Relaxed structures: VNi3Se4

In VNi3Se4, every Ni atom was replaced by Mg, Fe or Pd. Each began in the structure of VNi3Se4, and the atoms and the lattice relaxed within its symmetry.

VNi3Se4 (P-43m), relaxed in vdW-DF-cx (VASP):
{"group": "P-43m", "cell": {"a": 5.336}, "sites": [["Ni", "3c", 0, 0.5, 0.5], ["Se", "4e", 0.2441, 0.2441, 0.2441], ["V", "1b", 0.5, 0.5, 0.5]]}

VNi3Se4 (P-43m), relaxed in mBEEF (VASP):
{"group": "P-43m", "cell": {"a": 5.425}, "sites": [["Ni", "3c", 0, 0.5, 0.5], ["Se", "4e", 0.2526, 0.2526, 0.2526], ["V", "1b", 0.5, 0.5, 0.5]]}

VNi3Se4 (P-43m), relaxed in HSE06 (our DFT code):
{"group": "P-43m", "cell": {"a": 5.416}, "sites": [["Ni", "3c", 0, 0.5, 0.5], ["Se", "4e", 0.2542, 0.2542, 0.2542], ["V", "1b", 0.5, 0.5, 0.5]]}

VNi3Se4 (P-43m), relaxed in optB88-vdW (SIESTA):
{"group": "P-43m", "cell": {"a": 5.434}, "sites": [["Ni", "3c", 0, 0.5, 0.5], ["Se", "4e", 0.2447, 0.2447, 0.2447], ["V", "1b", 0.5, 0.5, 0.5]]}

VMg3Se4 (P-43m), spin-polarized, relaxed in vdW-DF-cx (VASP):
{"group": "P-43m", "cell": {"a": 6.057}, "sites": [["Mg", "3c", 0, 0.5, 0.5], ["Se", "4e", 0.257, 0.257, 0.257], ["V", "1b", 0.5, 0.5, 0.5]]}

VMg3Se4 (P-43m), spin-polarized, relaxed in r2SCAN (our DFT code):
{"group": "P-43m", "cell": {"a": 6.095}, "sites": [["Mg", "3c", 0, 0.5, 0.5], ["Se", "4e", 0.2597, 0.2597, 0.2597], ["V", "1b", 0.5, 0.5, 0.5]]}

VMg3Se4 (P-43m), spin-polarized, relaxed in mBEEF (VASP):
{"group": "P-43m", "cell": {"a": 6.096}, "sites": [["Mg", "3c", 0, 0.5, 0.5], ["Se", "4e", 0.2604, 0.2604, 0.2604], ["V", "1b", 0.5, 0.5, 0.5]]}

VFe3Se4 (P-43m), spin-polarized, relaxed in vdW-DF-cx (VASP):
{"group": "P-43m", "cell": {"a": 5.45}, "sites": [["Fe", "3c", 0, 0.5, 0.5], ["Se", "4e", 0.2427, 0.2427, 0.2427], ["V", "1b", 0.5, 0.5, 0.5]]}

VFe3Se4 (P-43m), spin-polarized, relaxed in r2SCAN (our DFT code) (doubtful):
{"group": "P-43m", "cell": {"a": 5.625}, "sites": [["Fe", "3c", 0, 0.5, 0.5], ["Se", "4e", 0.2485, 0.2485, 0.2485], ["V", "1b", 0.5, 0.5, 0.5]]}

VFe3Se4 (P-43m), spin-polarized, relaxed in mBEEF (VASP) (doubtful):
{"group": "P-43m", "cell": {"a": 5.683}, "sites": [["Fe", "3c", 0, 0.5, 0.5], ["Se", "4e", 0.2524, 0.2524, 0.2524], ["V", "1b", 0.5, 0.5, 0.5]]}

VPd3Se4 (P-43m), relaxed in vdW-DF-cx (VASP):
{"group": "P-43m", "cell": {"a": 5.749}, "sites": [["Pd", "3c", 0, 0.5, 0.5], ["Se", "4e", 0.2599, 0.2599, 0.2599], ["V", "1b", 0.5, 0.5, 0.5]]}

VPd3Se4 (P-43m), relaxed in r2SCAN (our DFT code):
{"group": "P-43m", "cell": {"a": 5.838}, "sites": [["Pd", "3c", 0, 0.5, 0.5], ["Se", "4e", 0.2669, 0.2669, 0.2669], ["V", "1b", 0.5, 0.5, 0.5]]}

VPd3Se4 (P-43m), relaxed in mBEEF (VASP):
{"group": "P-43m", "cell": {"a": 5.816}, "sites": [["Pd", "3c", 0, 0.5, 0.5], ["Se", "4e", 0.2676, 0.2676, 0.2676], ["V", "1b", 0.5, 0.5, 0.5]]}

VPd3Se4 (P-43m), relaxed in HSE06 (our DFT code):
{"group": "P-43m", "cell": {"a": 5.884}, "sites": [["Pd", "3c", 0, 0.5, 0.5], ["Se", "4e", 0.273, 0.273, 0.273], ["V", "1b", 0.5, 0.5, 0.5]]}

VPd3Se4 (P-43m), relaxed in optB88-vdW (SIESTA):
{"group": "P-43m", "cell": {"a": 5.888}, "sites": [["Pd", "3c", 0, 0.5, 0.5], ["Se", "4e", 0.2622, 0.2622, 0.2622], ["V", "1b", 0.5, 0.5, 0.5]]}

VPd3Se4 (P-43m), held on the lattice of VNi3Se4, relaxed in PBEsol (our DFT code):
{"group": "P-43m", "cell": {"a": 5.328}, "sites": [["Pd", "3c", 0, 0.5, 0.5], ["Se", "4e", 0.2281, 0.2281, 0.2281], ["V", "1b", 0.5, 0.5, 0.5]]}

VPd3Se4 (P-43m), held on the lattice of VNi3Se4, relaxed in vdW-DF-cx (VASP):
{"group": "P-43m", "cell": {"a": 5.336}, "sites": [["Pd", "3c", 0, 0.5, 0.5], ["Se", "4e", 0.2246, 0.2246, 0.2246], ["V", "1b", 0.5, 0.5, 0.5]]}

VPd3Se4 (P-43m), held on the lattice of VNi3Se4, relaxed in r2SCAN (our DFT code):
{"group": "P-43m", "cell": {"a": 5.399}, "sites": [["Pd", "3c", 0, 0.5, 0.5], ["Se", "4e", 0.2343, 0.2343, 0.2343], ["V", "1b", 0.5, 0.5, 0.5]]}

VPd3Se4 (P-43m), held on the lattice of VNi3Se4, relaxed in mBEEF (VASP):
{"group": "P-43m", "cell": {"a": 5.425}, "sites": [["Pd", "3c", 0, 0.5, 0.5], ["Se", "4e", 0.242, 0.242, 0.242], ["V", "1b", 0.5, 0.5, 0.5]]}

VPd3Se4 (P-43m), held on the lattice of VNi3Se4, relaxed in HSE06 (our DFT code):
{"group": "P-43m", "cell": {"a": 5.416}, "sites": [["Pd", "3c", 0, 0.5, 0.5], ["Se", "4e", 0.2403, 0.2403, 0.2403], ["V", "1b", 0.5, 0.5, 0.5]]}
